Crystal record: BaFeNiP2 (F222)

The starting structure is a calculated one from the Open Quantum Materials Database.

PBEsol: plane-wave DFT (our DFT code), gave the structure
LDA+SOC: plane-wave DFT (VASP), at the PBEsol geometry
MACE-MPA-0: machine-learned potential, relaxed for itself
MGGAC: meta-GGA DFT (VASP), at the PBEsol geometry

Computing times, on virtual CPUs of a shared AMD EPYC server
Method | k-points | One run
PBEsol (our DFT code) | 6×6×6 | 3.9 min on 1 CPU
LDA+SOC (VASP) | 6×6×6 | not given
MGGAC (VASP) | 6×6×6 | not given
r2SCAN (our DFT code) | 6×6×6 | 3.2 min on 1 CPU
HSE06 (our DFT code) | 6×6×6 | 3.1 min on 12 CPUs
MACE-MPA-0 | n/a | under 1 s on 1 CPU
PBEsol+DMFT (w2dynamics) | 10×10×10 | not given
One run is the wall time to compute the 10-atom cell from scratch, at fixed geometry with those k-points, plus any analysis of its bands, orbitals and charges, which differs between methods. DMFT's k-points and times are for primitive cells, which can have fewer atoms, and one run covers its bands and all the iterations of its loop.

To within 0.02 Å, the relaxed crystal has the higher symmetry I-4m2. In a test of crystals so near a higher symmetry, about one in twenty had stopped over 1 meV per atom short of its minimum. The formation energy's elemental references include orthorhombic P. MGGAC is a meta-GGA whose exchange comes from a model hole and depends on the kinetic energy density alone. The density of states is a broadened average over interpolated bands, and can be 20% or more from the value at the Fermi level itself. Bulk BaFeNiP2 was computed with one antiparallel order, which can lower its symmetry. At its relaxed geometry under PBEsol, the parallel order ends about 25 meV per magnetic atom higher, and no other order was tried.

The crystal is orthorhombic, F222 (No. 22), with a = 5.334 Å, b = 5.336 Å, c = 12.287 Å. Its sites are P 8g (0, 0, 0.3440); Fe 4d (1/4, 1/4, 3/4); Ni 4c (1/4, 1/4, 1/4); Ba 4a (0, 0, 0).

Formation energy (eV/atom): PBEsol gives −0.886, MACE-MPA-0 gives −0.802
Volume per atom (Å³): PBEsol gives 17.48, MACE-MPA-0 gives 18.31
Bulk modulus (GPa): PBEsol gives 84, MACE-MPA-0 gives 93
Density of states within 0.4 eV of E_F (states/eV per atom): PBEsol gives 0.67, LDA+SOC gives 0.74, MGGAC gives 0.51
Shear modulus (GPa): PBEsol gives 51, MACE-MPA-0 gives 49
Debye temperature from elasticity (K): PBEsol gives 373, MACE-MPA-0 gives 371

It has no band gap in PBEsol. Dynamical mean-field theory (PBEsol+DMFT in w2dynamics; U = 6.6 eV and J = 0.82 eV on Fe d; U = 8.5 eV and J = 0.93 eV on Ni d; a static U of 2 eV on P p) describes the paramagnet at 600 K. Such results depend on U and J, and some true Mott insulators stay metals. The paramagnet is a Fermi liquid. It has a mass enhancement of 1.6 and no large unscreened d moment.

At 0 K, PBEsol finds no imaginary vibration at the zone centre.